Relaxed structures: YSc7N8

In YSc7N8, every Sc atom was replaced by Al or In. Each began in the structure of YSc7N8, and the atoms and the lattice relaxed within its symmetry.

YIn7N8 (P4/mmm), held on the lattice of YSc7N8, relaxed in PBEsol (VASP):
{"group": "P4/mmm", "cell": {"a": 3.207, "c": 18.075}, "sites": [["In", "1a", 0, 0, 0], ["In", "2g", 0, 0, 0.2482], ["In", "2h", 0.5, 0.5, 0.1242], ["In", "2h", 0.5, 0.5, 0.3726], ["N", "1c", 0.5, 0.5, 0], ["N", "1d", 0.5, 0.5, 0.5], ["N", "2g", 0, 0, 0.1241], ["N", "2g", 0, 0, 0.3712], ["N", "2h", 0.5, 0.5, 0.2486], ["Y", "1b", 0, 0, 0.5]]}
